Relaxed structures from a DFT study of P on Mo's site in MoS2 (R3m)

They can include metastable forms and reference structures, such as a clean host or a free molecule. Learned potentials proposed many of the starting structures, and made any amorphous part.

A periodic cell (Mo15PS32, charge +1, atomic moments summing to 1.7 μB), relaxed in r2SCAN+rVV10:
48
Lattice="6.3508 -3.6667 -6.1949 0 7.3333 -6.1949 6.3508 3.6667 6.1949" pbc="T T T"
S 4.77 0.955 -7.768
S 7.939 0.956 -7.769
S 3.209 3.653 -7.771
S 6.355 -1.818 -7.686
S 6.353 3.674 -7.742
S 1.567 6.419 -7.674
S 11.142 6.418 -7.677
Mo 4.739 -0.842 -6.199
Mo 7.97 -0.842 -6.198
Mo 3.186 1.84 -6.196
Mo 6.354 1.837 -6.194
Mo 9.523 1.84 -6.196
Mo 1.63 4.522 -6.198
Mo 4.764 4.59 -6.194
Mo 7.944 4.59 -6.194
Mo 3.25 7.318 -6.197
Mo 6.354 7.322 -6.196
Mo 9.459 7.318 -6.201
S 6.354 -1.824 -4.719
S 1.565 6.42 -4.723
S 11.14 6.417 -4.724
S 4.768 0.952 -4.622
S 7.941 0.953 -4.622
S 3.204 3.654 -4.62
S 6.354 3.676 -4.642
S 9.505 3.654 -4.621
S 4.785 6.411 -4.62
S 7.925 6.411 -4.622
S 4.786 -0.926 -1.574
S 7.922 -0.927 -1.575
S 6.354 1.831 -1.554
S 9.53 1.832 -1.551
S 4.765 4.582 -1.558
S 7.944 4.583 -1.558
S 3.148 7.318 -1.578
S 6.355 7.324 -1.554
S 3.179 1.832 -1.549
P 0.008 0.018 -0.009
Mo 4.766 2.752 -0.003
Mo 7.943 2.752 -0.004
Mo 6.354 5.501 -0.004
Mo 4.727 8.189 -0.006
S 3.182 1.835 1.545
S 6.355 1.834 1.549
S 9.527 1.833 1.543
S 6.353 7.327 1.544
S 4.766 4.582 1.554
S 7.943 4.582 1.553

A periodic cell (Mo15PS32, charge -1), relaxed in r2SCAN+rVV10:
48
Lattice="6.3508 -3.6667 -6.1949 0 7.3333 -6.1949 6.3508 3.6667 6.1949" pbc="T T T"
S 4.764 0.943 -7.762
S 7.923 0.942 -7.763
S 3.199 3.652 -7.76
S 9.49 3.651 -7.762
S 4.773 6.403 -7.753
S 7.915 6.405 -7.754
S 6.344 -1.848 -7.655
S 6.344 3.666 -7.739
S 1.56 6.421 -7.652
S 11.125 6.42 -7.66
Mo 7.965 -0.862 -6.187
Mo 3.193 1.841 -6.187
Mo 6.344 1.834 -6.187
Mo 9.496 1.841 -6.189
Mo 4.76 4.581 -6.187
Mo 7.929 4.581 -6.189
Mo 3.234 7.33 -6.186
Mo 6.344 7.303 -6.188
Mo 9.455 7.33 -6.19
S 6.344 -1.85 -4.72
S 1.558 6.423 -4.721
S 11.13 6.423 -4.73
S 4.766 0.942 -4.61
S 7.924 0.942 -4.612
S 3.197 3.654 -4.615
S 6.346 3.668 -4.634
S 9.494 3.656 -4.619
S 4.773 6.405 -4.621
S 7.919 6.405 -4.623
S 3.174 1.831 -1.54
S 6.345 1.822 -1.537
S 9.516 1.834 -1.54
S 4.75 4.582 -1.541
S 7.941 4.584 -1.541
S 6.347 7.319 -1.546
Mo 4.754 2.747 0.008
Mo 7.934 2.748 0.008
Mo 11.075 2.806 0.008
Mo 6.345 5.495 0.007
Mo 4.727 8.185 0.001
Mo 7.962 8.184 0.006
P 6.354 10.977 0.008
S 3.176 1.833 1.558
S 6.345 1.822 1.553
S 9.513 1.833 1.555
S 4.748 4.584 1.558
S 7.94 4.583 1.559
S 6.343 7.322 1.554

A periodic cell (Mo15PS32, charge -3), relaxed in r2SCAN+rVV10:
48
Lattice="6.3508 -3.6667 -6.1949 0 7.3333 -6.1949 6.3508 3.6667 6.1949" pbc="T T T"
S 3.187 3.669 -7.763
S 6.35 3.67 -7.773
S 9.514 3.67 -7.762
Mo 4.75 -0.876 -6.182
Mo 7.953 -0.877 -6.181
Mo 3.196 1.842 -6.213
Mo 6.352 1.842 -6.208
Mo 9.508 1.843 -6.212
Mo 1.619 4.553 -6.18
Mo 4.774 4.577 -6.204
Mo 7.93 4.577 -6.204
Mo 11.084 4.554 -6.179
Mo 3.223 7.323 -6.18
Mo 6.353 7.31 -6.207
Mo 9.482 7.323 -6.18
S 6.351 -1.767 -4.647
S 4.771 0.94 -4.637
S 7.932 0.94 -4.637
S 3.199 3.656 -4.637
S 6.352 3.666 -4.647
S 9.504 3.656 -4.636
S 1.649 6.383 -4.641
S 4.784 6.406 -4.637
S 7.92 6.406 -4.637
S 11.056 6.383 -4.64
S 4.768 -0.922 -1.565
S 7.935 -0.923 -1.565
S 6.35 1.829 -1.55
S 1.579 4.595 -1.574
S 4.761 4.586 -1.555
S 7.939 4.587 -1.555
S 11.122 4.595 -1.575
S 3.172 1.831 -1.537
S 9.528 1.831 -1.538
S 6.35 7.344 -1.538
Mo 4.761 2.75 -0.002
Mo 7.942 2.751 -0.003
Mo 6.352 5.5 -0.003
S 3.163 1.826 1.544
S 6.351 1.825 1.542
S 9.539 1.827 1.544
S 4.756 4.587 1.545
S 7.947 4.588 1.544
S 6.351 7.349 1.545
S 4.739 2.739 4.586
S 7.962 2.74 4.585
S 6.35 5.518 4.599
P 6.353 3.626 5.678

A periodic cell (Mo15PS32, charge -2, atomic moments summing to 0.7 μB), relaxed in r2SCAN+rVV10:
48
Lattice="6.3508 -3.6667 -6.1949 0 7.3333 -6.1949 6.3508 3.6667 6.1949" pbc="T T T"
S 4.77 0.944 -7.759
S 7.929 0.944 -7.759
S 6.35 3.667 -7.762
S 4.785 6.395 -7.766
S 7.915 6.395 -7.766
S 6.35 -1.788 -7.706
S 1.644 6.402 -7.739
S 11.057 6.402 -7.74
Mo 4.764 -0.868 -6.19
Mo 7.934 -0.867 -6.189
Mo 3.186 1.841 -6.195
Mo 9.513 1.842 -6.195
Mo 6.349 1.85 -6.195
Mo 4.771 4.575 -6.198
Mo 7.929 4.575 -6.198
Mo 3.247 7.305 -6.193
Mo 6.35 7.293 -6.197
Mo 9.453 7.306 -6.194
S 6.35 -1.778 -4.67
S 1.646 6.398 -4.652
S 11.054 6.398 -4.652
S 4.767 0.949 -4.625
S 7.932 0.95 -4.625
S 3.19 3.658 -4.633
S 6.35 3.671 -4.633
S 9.509 3.658 -4.632
S 4.787 6.393 -4.627
S 7.913 6.393 -4.627
S 3.157 7.322 -1.566
S 6.35 7.316 -1.56
S 9.543 7.322 -1.566
S 3.153 1.824 -1.535
S 6.349 1.811 -1.544
S 9.545 1.825 -1.536
S 4.757 4.568 -1.549
S 7.942 4.568 -1.549
Mo 4.755 2.735 0.002
Mo 7.943 2.736 0.002
Mo 6.35 5.482 0
Mo 4.737 8.208 -0.003
Mo 7.962 8.209 -0.004
P 6.345 10.48 -0.01
S 3.156 1.824 1.541
S 6.349 1.811 1.546
S 9.542 1.825 1.541
S 4.757 4.571 1.552
S 7.942 4.571 1.552
S 6.35 7.318 1.556

A periodic cell (Mo15PS32, charge +1, atomic moments summing to 1.6 μB), relaxed in r2SCAN+rVV10:
48
Lattice="6.3508 -3.6667 -6.1949 0 7.3333 -6.1949 6.3508 3.6667 6.1949" pbc="T T T"
S 4.776 0.948 -7.763
S 3.199 3.678 -7.772
S 6.322 3.666 -7.768
S 6.296 -1.92 -7.586
Mo 7.935 4.594 -6.259
Mo 4.736 -0.844 -6.177
Mo 6.359 1.838 -6.2
Mo 3.188 1.852 -6.204
Mo 1.627 4.535 -6.185
Mo 4.76 4.605 -6.204
S 11.304 6.529 -5.054
S 6.376 3.695 -4.669
S 9.542 3.719 -4.705
S 7.973 6.423 -4.706
S 4.766 0.973 -4.624
S 7.962 0.967 -4.625
S 3.211 3.659 -4.628
S 1.647 6.366 -4.556
S 4.798 6.437 -4.634
S 6.337 -1.729 -4.549
S 4.717 -0.891 -1.563
S 7.863 -0.916 -1.646
S 6.343 1.853 -1.581
S 9.537 1.881 -1.602
S 1.574 4.55 -1.56
S 4.765 4.584 -1.58
S 7.955 4.603 -1.583
S 3.112 7.28 -1.647
S 6.388 7.332 -1.608
S 3.179 1.847 -1.543
S 7.799 10.103 -1.392
Mo 4.715 8.216 -0.157
Mo 9.464 -0.009 -0.148
Mo 3.213 0.045 0.042
Mo 6.344 0.006 -0.036
Mo 1.638 2.779 0.049
Mo 4.78 2.77 -0.006
Mo 7.945 2.766 -0.037
Mo 3.17 5.505 -0.031
Mo 6.356 5.512 -0.04
P 0.534 0.323 0.27
S 6.378 1.842 1.526
S 9.512 1.8 1.494
S 4.776 4.615 1.53
S 7.935 4.594 1.531
S 6.305 7.358 1.486
S 3.237 1.874 1.598
S 4.618 2.669 4.453

A periodic cell (Mo15PS32, atomic moments summing to 0.8 μB), relaxed in r2SCAN+rVV10:
48
Lattice="6.3508 -3.6667 -6.1949 0 7.3333 -6.1949 6.3508 3.6667 6.1949" pbc="T T T"
S 6.367 3.675 -7.771
S 9.513 3.68 -7.737
S 7.964 6.398 -7.724
S 11.295 6.475 -7.399
Mo 6.351 1.822 -6.239
Mo 4.75 4.579 -6.241
Mo 7.921 4.569 -6.176
Mo 6.329 7.315 -6.211
Mo 11.074 4.517 -6.127
Mo 9.469 7.273 -6.074
S 1.418 6.401 -4.864
S 6.315 -1.898 -4.839
S 4.771 0.933 -4.672
S 7.919 0.873 -4.68
S 6.312 3.647 -4.667
S 3.183 3.658 -4.681
S 4.703 6.414 -4.684
S 9.472 3.602 -4.6
S 7.839 6.384 -4.595
S 10.942 6.326 -4.486
S 4.784 -0.92 -1.612
S 3.228 1.85 -1.645
S 6.373 1.817 -1.575
S 1.601 4.624 -1.621
S 4.762 4.591 -1.579
S 7.936 4.561 -1.578
S 11.114 4.616 -1.622
S 6.29 7.328 -1.56
S 9.55 7.304 -1.625
S 9.525 1.757 -1.524
P 0.498 0.305 -0.292
Mo 3.196 0.016 -0.093
Mo 1.633 2.774 -0.098
Mo 11.09 2.813 -0.062
Mo 7.958 8.179 -0.076
Mo 4.775 2.747 -0.044
Mo 7.943 2.732 -0.011
Mo 3.158 5.488 -0.018
Mo 6.351 5.489 -0.024
Mo 9.54 5.497 -0.049
S 3.175 1.824 1.494
S 6.336 1.826 1.531
S 4.76 4.562 1.527
S 7.952 4.58 1.523
S 6.373 7.312 1.533
S 9.545 1.849 1.553
S 7.975 2.684 4.514
S 6.331 5.591 4.51

A periodic cell (Mo15PS32, charge -1), relaxed in r2SCAN+rVV10:
48
Lattice="6.3508 -3.6667 -6.1949 0 7.3333 -6.1949 6.3508 3.6667 6.1949" pbc="T T T"
S 4.781 0.988 -7.797
S 7.941 0.986 -7.796
S 3.206 3.694 -7.792
S 6.359 3.705 -7.774
S 6.358 -1.792 -7.707
Mo 4.755 -0.824 -6.23
Mo 7.967 -0.823 -6.228
Mo 3.205 1.88 -6.222
Mo 6.361 1.876 -6.222
Mo 9.518 1.882 -6.223
Mo 4.776 4.617 -6.22
Mo 7.947 4.617 -6.223
S 6.359 -1.808 -4.766
S 4.781 0.979 -4.651
S 7.943 0.982 -4.652
S 3.204 3.691 -4.65
S 6.362 3.705 -4.666
S 9.515 3.693 -4.652
S 4.795 6.436 -4.652
S 7.93 6.437 -4.655
S 1.597 6.461 -4.736
S 11.123 6.458 -4.741
S 4.792 -0.898 -1.591
S 7.928 -0.897 -1.594
S 3.18 1.862 -1.571
S 6.361 1.852 -1.573
S 9.542 1.863 -1.572
S 4.764 4.614 -1.577
S 7.957 4.613 -1.578
S 6.362 7.345 -1.586
S 3.165 7.361 -1.6
S 1.597 -0.872 -1.499
S 11.131 -0.868 -1.5
Mo 3.256 0.022 -0.021
Mo 6.362 0.002 -0.027
Mo 9.467 0.023 -0.027
Mo 4.768 2.777 -0.028
Mo 7.954 2.778 -0.029
Mo 6.361 5.522 -0.029
Mo 4.754 8.221 -0.03
Mo 7.967 8.219 -0.027
P 6.361 10.833 -0.016
S 3.181 1.872 1.516
S 6.362 1.855 1.516
S 9.545 1.869 1.514
S 4.763 4.614 1.522
S 7.957 4.613 1.522
S 6.356 7.346 1.528

A periodic cell (Mo15PS32, charge -1), relaxed in r2SCAN+rVV10:
48
Lattice="6.3508 -3.6667 -6.1949 0 7.3333 -6.1949 6.3508 3.6667 6.1949" pbc="T T T"
S 7.926 0.956 -7.794
S 9.482 3.656 -7.79
S 3.171 3.696 -7.708
S 6.323 3.685 -7.744
S 4.737 6.416 -7.695
S 1.4 6.518 -7.365
Mo 3.187 1.833 -6.186
Mo 6.345 1.834 -6.211
Mo 9.494 1.847 -6.218
Mo 4.771 4.58 -6.151
Mo 7.932 4.59 -6.208
Mo 6.361 7.323 -6.178
Mo 1.619 4.549 -6.086
Mo 3.21 7.324 -6.086
S 6.401 -1.911 -4.808
S 11.224 6.406 -4.814
S 4.779 0.892 -4.646
S 7.923 0.942 -4.643
S 3.222 3.618 -4.581
S 6.37 3.657 -4.637
S 9.496 3.664 -4.647
S 4.815 6.407 -4.582
S 7.964 6.42 -4.641
S 1.734 6.327 -4.455
S 7.902 -0.909 -1.576
S 0.015 1.918 -1.621
S 9.476 1.857 -1.592
S 4.753 4.587 -1.554
S 11.097 4.622 -1.584
S 4.698 10.028 -1.624
S 3.177 1.782 -1.523
S 6.327 1.83 -1.542
S 7.93 4.604 -1.549
S 6.397 7.357 -1.524
P 12.198 0.285 -0.207
Mo 9.477 0.018 -0.044
Mo 1.617 2.815 -0.031
Mo 4.748 2.752 0.007
Mo 7.92 2.763 -0.008
Mo 11.074 2.784 -0.049
Mo 6.343 5.508 0.004
Mo 4.721 8.185 -0.036
S 9.513 1.841 1.537
S 4.738 4.598 1.545
S 6.347 1.845 1.557
S 3.16 1.861 1.57
S 7.932 4.583 1.556
S 6.317 7.33 1.564

A periodic cell (Mo15PS32, charge -2, atomic moments summing to 0.7 μB), relaxed in r2SCAN+rVV10:
48
Lattice="6.3508 -3.6667 -6.1949 0 7.3333 -6.1949 6.3508 3.6667 6.1949" pbc="T T T"
S 6.336 -1.771 -7.7
S 4.756 0.975 -7.747
S 7.913 0.971 -7.742
S 3.174 3.692 -7.741
S 6.332 3.696 -7.737
S 9.491 3.686 -7.744
Mo 4.74 -0.844 -6.187
Mo 7.926 -0.844 -6.177
Mo 3.172 1.872 -6.179
Mo 6.333 1.874 -6.177
Mo 9.496 1.871 -6.176
Mo 1.59 4.568 -6.175
Mo 4.752 4.607 -6.176
Mo 7.915 4.607 -6.179
Mo 11.077 4.565 -6.18
Mo 3.23 7.344 -6.168
Mo 6.335 7.324 -6.179
Mo 9.44 7.337 -6.181
S 6.322 -1.8 -4.686
S 4.752 0.967 -4.613
S 7.912 0.97 -4.608
S 3.175 3.687 -4.611
S 6.335 3.697 -4.615
S 9.495 3.688 -4.612
S 1.61 6.435 -4.631
S 4.771 6.426 -4.607
S 7.901 6.425 -4.61
S 11.05 6.428 -4.638
S 7.901 -0.91 -1.553
S 1.605 -0.889 -1.502
S 4.763 -0.907 -1.549
S 11.067 -0.892 -1.508
S 6.332 1.841 -1.532
S 9.523 1.85 -1.529
S 3.144 1.854 -1.519
S 4.741 4.603 -1.531
S 7.927 4.605 -1.535
S 6.336 7.35 -1.54
Mo 4.743 2.768 0.017
Mo 7.927 2.767 0.011
Mo 6.335 5.515 0.017
P 6.345 10.641 0.048
S 9.522 1.855 1.55
S 6.339 1.843 1.559
S 3.152 1.859 1.563
S 4.744 4.603 1.569
S 7.928 4.599 1.566
S 6.332 7.347 1.575

A periodic cell (Mo15PS32, charge -2, atomic moments summing to 0.7 μB), relaxed in r2SCAN+rVV10:
48
Lattice="6.3508 -3.6667 -6.1949 0 7.3333 -6.1949 6.3508 3.6667 6.1949" pbc="T T T"
S 4.768 0.942 -7.765
S 7.921 0.94 -7.764
S 3.193 3.661 -7.762
S 9.495 3.659 -7.762
S 4.769 6.407 -7.757
S 7.917 6.406 -7.757
S 6.348 -1.831 -7.696
S 6.344 3.67 -7.75
S 1.581 6.419 -7.697
S 11.106 6.418 -7.699
Mo 7.956 -0.869 -6.191
Mo 3.19 1.844 -6.195
Mo 6.344 1.841 -6.193
Mo 9.498 1.843 -6.193
Mo 4.762 4.583 -6.193
Mo 7.926 4.582 -6.193
Mo 3.228 7.329 -6.189
Mo 6.344 7.305 -6.192
Mo 9.46 7.33 -6.193
S 6.343 -1.83 -4.688
S 1.576 6.418 -4.688
S 11.107 6.416 -4.686
S 4.765 0.94 -4.623
S 7.922 0.941 -4.621
S 3.19 3.659 -4.627
S 6.344 3.671 -4.635
S 9.498 3.66 -4.625
S 4.771 6.406 -4.626
S 7.92 6.407 -4.627
S 6.344 7.328 -1.551
S 3.167 1.831 -1.54
S 6.342 1.821 -1.542
S 9.52 1.833 -1.546
S 4.75 4.582 -1.546
S 7.936 4.584 -1.548
Mo 4.754 2.748 0.004
Mo 7.932 2.749 0.001
Mo 11.081 2.798 0.001
Mo 6.343 5.497 0.002
Mo 4.733 8.196 0
Mo 7.955 8.199 -0.001
P 6.334 10.934 0.006
S 9.52 1.837 1.549
S 3.169 1.833 1.552
S 6.344 1.824 1.55
S 4.75 4.585 1.553
S 7.937 4.585 1.552
S 6.345 7.329 1.551

A periodic cell (Mo15PS32, charge -3), relaxed in r2SCAN+rVV10:
48
Lattice="6.3508 -3.6667 -6.1949 0 7.3333 -6.1949 6.3508 3.6667 6.1949" pbc="T T T"
S 4.804 0.951 -7.756
S 3.224 3.675 -7.753
S 6.378 3.691 -7.764
S 6.379 -1.771 -7.738
Mo 4.791 -0.862 -6.188
Mo 7.965 -0.861 -6.19
Mo 3.218 1.856 -6.194
Mo 6.378 1.87 -6.195
Mo 1.643 4.572 -6.195
Mo 4.803 4.594 -6.194
Mo 7.955 4.595 -6.194
Mo 3.272 7.329 -6.19
Mo 6.379 7.312 -6.193
Mo 9.482 7.329 -6.187
S 6.381 -1.757 -4.64
S 4.803 0.957 -4.626
S 7.955 0.958 -4.628
S 3.222 3.675 -4.634
S 6.379 3.69 -4.626
S 9.536 3.674 -4.633
S 1.685 6.405 -4.617
S 4.812 6.415 -4.621
S 7.944 6.413 -4.619
S 11.075 6.402 -4.613
S 1.677 -0.922 -1.567
S 4.81 -0.917 -1.568
S 7.949 -0.917 -1.567
S 11.082 -0.92 -1.561
S 1.602 4.62 -1.564
S 3.183 7.345 -1.559
S 6.377 7.35 -1.553
S 3.185 1.843 -1.535
S 6.378 1.83 -1.544
S 9.571 1.843 -1.532
S 4.789 4.59 -1.549
S 7.969 4.59 -1.548
Mo 4.788 2.757 0.003
Mo 7.968 2.756 0.004
Mo 3.189 5.524 0
Mo 6.379 5.507 0.003
Mo 4.763 8.237 0.003
P 6.375 10.527 0.005
S 3.185 1.845 1.54
S 9.57 1.846 1.543
S 6.378 1.832 1.551
S 4.787 4.592 1.554
S 7.968 4.592 1.555
S 6.381 7.35 1.557

A periodic cell (Mo15PS32, charge -3), relaxed in r2SCAN+rVV10:
48
Lattice="6.3508 -3.6667 -6.1949 0 7.3333 -6.1949 6.3508 3.6667 6.1949" pbc="T T T"
S 6.344 -1.831 -7.731
S 4.764 0.921 -7.74
S 7.921 0.923 -7.74
S 3.178 3.667 -7.743
S 6.343 3.669 -7.747
S 9.507 3.669 -7.742
S 4.759 6.412 -7.741
S 7.926 6.412 -7.74
Mo 4.742 -0.886 -6.155
Mo 7.947 -0.885 -6.153
Mo 3.184 1.841 -6.189
Mo 6.344 1.842 -6.182
Mo 9.506 1.842 -6.189
Mo 1.608 4.554 -6.169
Mo 4.765 4.577 -6.183
Mo 7.925 4.578 -6.182
Mo 11.086 4.557 -6.168
Mo 3.217 7.33 -6.166
Mo 6.345 7.309 -6.187
Mo 9.475 7.331 -6.166
S 6.343 -1.771 -4.614
S 4.759 0.939 -4.614
S 7.929 0.94 -4.615
S 3.183 3.66 -4.62
S 6.344 3.669 -4.624
S 9.505 3.659 -4.62
S 1.635 6.387 -4.63
S 4.773 6.408 -4.618
S 7.915 6.408 -4.617
S 11.068 6.396 -4.631
S 3.162 1.838 -1.516
S 6.342 1.83 -1.529
S 9.524 1.837 -1.519
S 4.753 4.584 -1.534
S 7.931 4.585 -1.534
S 6.342 7.338 -1.527
Mo 7.934 2.75 0.018
Mo 4.755 2.75 0.02
Mo 6.344 5.498 0.018
S 3.16 1.828 1.568
S 6.344 1.824 1.564
S 9.529 1.83 1.565
S 4.752 4.588 1.567
S 7.937 4.588 1.568
S 6.344 7.348 1.565
S 4.733 2.746 4.605
S 7.963 2.741 4.601
P 6.352 3.499 5.79

A periodic cell (Mo15PS32, charge -3), relaxed in r2SCAN+rVV10:
48
Lattice="6.3508 -3.6667 -6.1949 0 7.3333 -6.1949 6.3508 3.6667 6.1949" pbc="T T T"
S 6.359 -1.779 -7.771
S 4.767 0.937 -7.763
S 7.922 0.948 -7.773
S 6.344 3.676 -7.765
S 9.493 3.664 -7.767
S 11.062 6.381 -7.773
S 3.188 3.672 -7.745
S 1.608 6.407 -7.711
S 4.761 6.414 -7.741
Mo 4.749 -0.882 -6.199
Mo 7.955 -0.856 -6.192
Mo 3.19 1.837 -6.197
Mo 6.347 1.851 -6.202
Mo 9.493 1.851 -6.2
Mo 11.066 4.538 -6.189
Mo 1.608 4.566 -6.178
Mo 4.778 4.579 -6.191
Mo 7.922 4.58 -6.196
Mo 3.205 7.326 -6.176
Mo 6.346 7.32 -6.191
Mo 9.483 7.328 -6.195
S 6.356 -1.762 -4.628
S 4.772 0.932 -4.638
S 7.918 0.952 -4.625
S 3.197 3.659 -4.632
S 6.348 3.67 -4.631
S 9.489 3.661 -4.623
S 1.635 6.388 -4.623
S 4.774 6.409 -4.629
S 7.925 6.413 -4.636
S 11.054 6.379 -4.618
S 7.92 -0.92 -1.556
S 9.515 1.834 -1.556
S 3.161 1.822 -1.535
S 6.337 1.829 -1.543
S 4.752 4.592 -1.545
S 7.929 4.594 -1.547
S 6.353 7.356 -1.535
P 12.309 0.184 -0.066
Mo 4.748 2.755 0.005
Mo 7.928 2.756 0.001
Mo 6.345 5.511 0.006
S 3.157 1.832 1.55
S 6.343 1.833 1.553
S 9.523 1.833 1.55
S 4.746 4.594 1.552
S 7.935 4.589 1.553
S 6.347 7.353 1.552

A periodic cell (Mo31PS64, charge +1, atomic moments summing to 1.7 μB), relaxed in r2SCAN+rVV10:
96
Lattice="-12.7017 0 0 -6.3508 -11 0 -6.3508 -3.6667 12.3898" pbc="T T T"
Mo -14.277 -8.242 0.011
Mo -7.974 -8.203 0.041
Mo -9.52 -5.492 0.013
Mo -6.35 -5.512 0.014
Mo -11.078 -2.807 0.039
Mo -7.947 -2.743 0.013
Mo -15.838 -10.97 0.064
Mo -17.424 -8.238 0.064
P -18.518 -10.7 0.286
S -1.407 -0.804 1.163
S -9.547 -9.216 1.52
S -6.334 -3.657 1.547
S -12.756 -3.649 1.51
S -3.167 -3.633 1.51
S -4.735 -0.926 1.509
S -12.686 -9.169 1.551
S -15.824 -9.135 1.617
S -14.283 -6.398 1.55
S -11.123 -6.417 1.551
S -7.945 -6.384 1.588
S -4.747 -6.391 1.586
S -9.498 -3.686 1.592
S -7.904 -0.916 1.586
S -6.368 -9.097 1.664
S -11.05 -0.968 1.664
S -19.046 -10.997 4.66
S -15.866 -10.995 4.657
S -12.69 -10.997 4.653
S -9.512 -10.998 4.653
S -17.454 -8.244 4.656
S -14.278 -8.244 4.653
S -11.104 -8.247 4.654
S -7.933 -8.246 4.659
S -15.868 -5.492 4.653
S -12.693 -5.492 4.655
S -9.522 -5.497 4.659
S -6.345 -5.495 4.655
S -14.28 -2.739 4.654
S -11.108 -2.747 4.66
S -7.932 -2.748 4.656
S -4.753 -2.744 4.654
Mo -22.219 -12.829 6.21
Mo -19.044 -12.828 6.213
Mo -15.868 -12.828 6.209
Mo -12.693 -12.83 6.206
Mo -20.631 -10.08 6.212
Mo -17.454 -10.078 6.208
Mo -14.278 -10.079 6.206
Mo -11.104 -10.082 6.207
Mo -19.043 -7.328 6.208
Mo -15.867 -7.327 6.206
Mo -12.694 -7.329 6.206
Mo -9.519 -7.33 6.211
Mo -17.457 -4.578 6.206
Mo -14.282 -4.576 6.207
Mo -11.108 -4.579 6.212
Mo -7.933 -4.581 6.211
S -19.041 -10.993 7.765
S -15.865 -10.993 7.76
S -12.694 -11 7.762
S -9.518 -10.996 7.763
S -17.453 -8.244 7.76
S -14.282 -8.246 7.759
S -11.11 -8.25 7.76
S -7.928 -8.245 7.764
S -15.873 -5.494 7.762
S -12.699 -5.497 7.761
S -9.52 -5.497 7.763
S -6.341 -5.495 7.761
S -14.282 -2.745 7.764
S -11.104 -2.744 7.766
S -7.929 -2.745 7.761
S -4.757 -2.746 7.763
S -8.093 -4.677 10.663
S -19.062 -12.828 10.831
S -15.876 -12.802 10.813
S -20.643 -10.093 10.831
S -17.456 -10.076 10.832
S -14.286 -10.081 10.85
S -11.133 -10.132 10.849
S -12.732 -7.352 10.835
S -9.594 -7.401 10.765
S -19.024 -7.342 10.807
S -15.867 -7.332 10.842
S -14.336 -4.575 10.847
S -11.197 -4.602 10.769
S -22.229 -12.833 10.865
S -12.773 -12.972 11.029
S -17.598 -4.576 11.026
Mo -7.996 -6.454 12.254
Mo -11.126 -6.425 12.349
Mo -9.591 -3.681 12.268
Mo -17.465 -11.916 12.379
Mo -19.055 -9.165 12.375
Mo -9.539 -9.176 12.379
Mo -12.716 -3.672 12.378

A periodic cell (Mo31PS64, charge -1), relaxed in r2SCAN+rVV10:
96
Lattice="-12.7017 0 0 -6.3508 -11 0 -6.3508 -3.6667 12.3898" pbc="T T T"
Mo -14.29 -8.253 0.012
Mo -12.7 -5.498 0.012
Mo -9.506 -5.507 0.014
Mo -7.922 -2.759 0.042
Mo -6.335 -0.011 0.015
Mo -15.827 -11.012 0.113
Mo -11.078 -2.787 0.113
S -6.283 -9.265 1.379
S -1.463 -0.925 1.376
S -9.523 -9.167 1.535
S -12.696 -9.165 1.562
S -15.88 -9.142 1.575
S -14.298 -6.411 1.557
S -11.111 -6.421 1.561
S -7.918 -6.444 1.555
S -4.765 -6.401 1.555
S -12.723 -3.677 1.575
S -9.473 -3.715 1.612
S -6.325 -3.681 1.563
S -3.188 -3.671 1.556
S -7.87 -0.937 1.613
S -4.728 -0.919 1.556
S -10.957 -1.008 1.747
S -19.049 -10.999 4.641
S -15.87 -10.996 4.642
S -12.697 -10.997 4.644
S -9.517 -11.001 4.642
S -7.931 -8.254 4.642
S -17.466 -8.249 4.64
S -14.288 -8.248 4.644
S -11.111 -8.249 4.643
S -15.877 -5.498 4.642
S -12.701 -5.498 4.644
S -9.525 -5.502 4.645
S -6.35 -5.5 4.643
S -11.112 -2.755 4.642
S -14.289 -2.746 4.64
S -7.936 -2.749 4.643
S -4.761 -2.748 4.643
Mo -22.226 -12.833 6.199
Mo -15.876 -12.831 6.193
Mo -12.698 -12.832 6.198
Mo -20.635 -10.084 6.202
Mo -17.462 -10.082 6.195
Mo -14.285 -10.08 6.2
Mo -11.107 -10.083 6.196
Mo -19.05 -7.332 6.199
Mo -15.877 -7.33 6.197
Mo -12.7 -7.332 6.197
Mo -9.521 -7.336 6.196
Mo -17.463 -4.582 6.197
Mo -14.29 -4.582 6.196
Mo -11.113 -4.585 6.201
Mo -7.936 -4.584 6.198
Mo -12.699 -1.833 6.195
S -11.112 -8.249 7.749
S -7.938 -2.748 7.749
S -19.046 -11.001 7.753
S -15.875 -10.999 7.75
S -12.696 -10.998 7.75
S -9.523 -11.001 7.755
S -17.461 -8.249 7.753
S -14.29 -8.245 7.753
S -7.934 -8.249 7.756
S -15.88 -5.496 7.757
S -12.705 -5.499 7.753
S -9.523 -5.503 7.751
S -6.347 -5.498 7.756
S -4.761 -2.751 7.755
S -14.286 -2.75 7.752
S -11.112 -2.749 7.751
S -19.063 -12.839 10.847
S -15.914 -12.811 10.8
S -12.677 -12.758 10.772
S -20.639 -10.084 10.844
S -17.463 -10.07 10.846
S -14.297 -10.055 10.814
S -11.109 -10.045 10.805
S -9.557 -7.355 10.805
S -12.714 -7.325 10.844
S -11.142 -4.589 10.815
S -7.99 -4.641 10.772
S -22.213 -12.886 10.871
S -18.999 -7.32 10.871
S -15.879 -7.311 10.884
S -14.309 -4.591 10.884
S -17.639 -4.482 11.226
P -13.204 -14.379 12.174
Mo -14.318 -11.886 12.346
Mo -9.566 -3.656 12.347
Mo -17.475 -11.91 12.387
Mo -11.071 -11.854 12.359
Mo -12.699 -9.17 12.383
Mo -9.54 -9.158 12.382
Mo -7.97 -6.486 12.359
Mo -11.108 -6.416 12.383
